Computed properties of SrAlTeO2 (P4/mmm)

SrAlTeO2 was modelled from SrFeSO2 (P4/mmm; itself made from SrFeO3 by substitution) by replacing Fe by Al, then replacing S by Te.

Structure relaxed by PBEsol in the program GPAW. Relaxed separately: the machine-learned potential MACE-MPA-0.

Computing times, on virtual CPUs of a shared server
Method | k-points | One run
PBEsol (GPAW) | 9×9×8 | 2.1 min on 2 CPUs
LAK (VASP) | 9×9×8 | not given
MACE-MPA-0 | n/a | under 1 s on 1 CPU
One run is the wall time to compute the 5-atom cell from scratch, at fixed geometry with those k-points, plus any analysis of its bands, orbitals and charges, which differs between methods.

A machine-learned potential finds that this structure, once disturbed, distorts and gains at least 851 meV per atom. The density of states is a broadened average over interpolated bands, and can be 20% or more from the value at the Fermi level itself.

Formation energy (eV/atom): PBEsol gives −1.306, MACE-MPA-0 gives −1.424
Volume per atom (Å³): PBEsol gives 17.89, MACE-MPA-0 gives 18.74
Density of states at E_F (states/eV per atom): PBEsol gives 0.87

It has no band gap in PBEsol, and the states at the Fermi level are mainly O p and Te p.

At 0 K, MACE-MPA-0 finds it unstable, with imaginary vibration at the zone centre (down to 208i cm⁻¹).

data_SrAlTeO2
_symmetry_space_group_name_H-M 'P4/mmm'
_symmetry_Int_Tables_number 123
_cell_length_a 4.112
_cell_length_b 4.112
_cell_length_c 5.289
_cell_angle_alpha 90
_cell_angle_beta 90
_cell_angle_gamma 90
loop_
_atom_site_label
_atom_site_fract_x
_atom_site_fract_y
_atom_site_fract_z
O1 0 0.5 0.5
Te1 0.5 0.5 0
Al1 0.5 0.5 0.5
Sr1 0 0 0